Relaxed structures: TiCoPdGa

In TiCoPdGa, one Ga atom in 8 was replaced by Al, In or Hg. All runs used one cell of 32 atoms, in which the atoms and the lattice relaxed.

TiCoPdGa (F-43m), spin-polarized, relaxed in PBEsol:
{"group": "F-43m", "cell": {"a": 5.98}, "sites": [["Co", "4d", 0.25, 0.25, 0.75], ["Ga", "4b", 0, 0, 0.5], ["Pd", "4c", 0.25, 0.25, 0.25], ["Ti", "4a", 0, 0, 0]]}

In substituting for Ga in TiCoPdGa (F-43m), 1 in 8, spin-polarized, relaxed in PBEsol (doubtful):
{"group": "F-43m", "cell": {"a": 12.031}, "sites": [["Co", "16e", 0.1208, 0.1208, 0.6208], ["Co", "16e", 0.1254, 0.1254, 0.1254], ["Ga", "4c", 0.25, 0.25, 0.25], ["Ga", "24f", 0, 0, 0.2507], ["In", "4d", 0.25, 0.25, 0.75], ["Pd", "16e", 0.1212, 0.1212, 0.8788], ["Pd", "16e", 0.1254, 0.1254, 0.3746], ["Ti", "4a", 0, 0, 0], ["Ti", "4b", 0, 0, 0.5], ["Ti", "24g", 0.0014, 0.25, 0.25]]}

Hg substituting for Ga in TiCoPdGa (F-43m), 1 in 8, spin-polarized, relaxed in PBEsol (doubtful):
{"group": "F-43m", "cell": {"a": 12.023}, "sites": [["Co", "16e", 0.1199, 0.1199, 0.6199], ["Co", "16e", 0.126, 0.126, 0.126], ["Ga", "4c", 0.25, 0.25, 0.25], ["Ga", "24f", 0, 0, 0.2512], ["Hg", "4d", 0.25, 0.25, 0.75], ["Pd", "16e", 0.1198, 0.1198, 0.8802], ["Pd", "16e", 0.1259, 0.1259, 0.3741], ["Ti", "4a", 0, 0, 0], ["Ti", "4b", 0, 0, 0.5], ["Ti", "24g", 0.0008, 0.25, 0.75]]}
